Monoclinic Ag2HgSnS2Te2 from first principles

The starting structure is a calculated one from the Open Quantum Materials Database.

Method
We optimised the atoms and lattice with plane-wave r2SCAN in VASP, keeping the symmetry. We then ran G0W0@r2SCAN (VASP) on the result. For comparison we relaxed it with PBEsol (VASP) and the machine-learned potential PET-MAD-S 1.6.

Computing times, on virtual CPUs of a shared Intel Xeon server
Method | k-points | One run
r2SCAN (VASP) | 7×7×7 | not given
r2SCAN (GPAW) | 7×7×7 | 17 min on 8 CPUs
PBEsol (VASP) | 7×7×7 | not given
TPSS (VASP) | 7×7×7 | not given
TASK (VASP) | 7×7×7 | not given
HSE06 (VASP) | 4×4×4 | not given
G0W0@r2SCAN (VASP) | 3×3×3 | not given
evGW0@r2SCAN (VASP) | 2×2×2 | not given
PET-MAD-S 1.6 | n/a | under 1 s on 1 CPU
One run is the wall time to compute the 8-atom cell from scratch, at fixed geometry with those k-points, plus any analysis of its bands, orbitals and charges, which differs between methods.

The G0W0@r2SCAN gap is rough, as its basis and k-mesh aren't fully converged. Spin-orbit coupling is left out of the properties listed below, though the crystal holds Hg and Te. The formation energy's elemental references include the S8 molecule.

Properties
Method | Band gap (eV) | Formation energy (eV/atom) | Volume per atom (Å³) | Bulk modulus (GPa)
r2SCAN | 0.13 | −0.233 | 28.86 | n/a
G0W0@r2SCAN | 0.36 | n/a | n/a | n/a
PBEsol | 0.04 | −0.159 | 27.94 | n/a
PET-MAD-S 1.6 | n/a | −0.244 | 28.78 | 43

The r2SCAN gap is so narrow that the bands may be crossed or inverted. The self-consistent evGW0@r2SCAN in the program VASP gives a band gap of 0.33 eV.

Stability
At 0 K, PET-MAD-S 1.6 finds no imaginary vibration in a supercell of 64 atoms.

Structure
Monoclinic, C2 (No. 5), with a = 13.759 Å, b = 6.087 Å, c = 6.091 Å, β = 115.2°
S 4c (0.1157, 0.247, 0.367)
Ag 4c (0.2511, 0.488, 0.688)
Sn 2b (0, 0.035, 1/2)
Te 4c (0.3614, 0.266, 0.130)
Hg 2a (0, 0.514, 0)

Ag has 2 S at 2.52 to 2.54 and 2 Te at 2.81 to 2.82 Å; Sn has 2 S at 2.44 and 2 Te at 2.78 Å; Hg has 2 S at 2.67 and 2 Te at 2.81 Å.